Relaxed structures: TiTaSiGe

Films of TiTaSiGe with (100) faces were cut to different thicknesses. Each has the bulk's composition, and bare surfaces. Indices refer to the conventional cell of the ordered crystal (Pmn21). The in-plane lattice was held at the bulk's, and all atoms relaxed.

The (100) surface of TiTaSiGe (Pmn21), 3.5 Å film, relaxed in PBE (GPAW):
8
Lattice="7.7793 0.0001 0 -0.0001 4.7742 0 0 0 14.7449" pbc="T T F"
Si 5.839 1.428 6.291
Ge 1.917 2.299 6.409
Ti 0.407 0.05 6.613
Ta 3.542 0.029 6.667
Ta 4.238 2.416 8.078
Ti 7.372 2.437 8.132
Ge 5.862 4.686 8.336
Si 1.94 3.815 8.454

The (100) surface of TiTaSiGe (Pmn21), 5.2 Å film, relaxed in PBE (GPAW):
12
Lattice="7.7793 0.0001 0 -0.0001 4.7742 0 0 0 16.4898" pbc="T T F"
Ge 2.011 2.418 6.165
Si 5.821 1.341 6.325
Ti 0.349 0.169 6.675
Ta 3.547 0.153 6.801
Ti 7.376 2.293 8.245
Ta 4.2 2.376 8.245
Si 1.828 3.655 8.245
Ge 5.919 4.479 8.245
Ta 3.547 0.153 9.688
Ti 0.349 0.169 9.815
Si 5.821 1.341 10.165
Ge 2.011 2.418 10.325

The (100) surface of TiTaSiGe (Pmn21), 7.0 Å film, relaxed in PBE (GPAW):
16
Lattice="7.7793 0.0001 0 -0.0001 4.7742 0 0 0 18.2347" pbc="T T F"
Si 5.843 1.418 6.348
Ge 2.014 2.394 6.285
Ti 0.377 0.124 6.55
Ta 3.584 0.122 6.69
Ti 7.603 2.296 8.229
Ta 4.112 2.389 8.247
Ge 5.914 4.444 8.155
Si 1.873 3.972 8.296
Si 5.906 1.585 9.939
Ta 3.667 0.002 9.988
Ti 0.176 4.683 10.005
Ge 1.865 2.057 10.079
Ta 4.196 2.509 11.545
Ti 7.402 2.511 11.685
Ge 5.765 0.007 11.95
Si 1.936 3.805 11.887
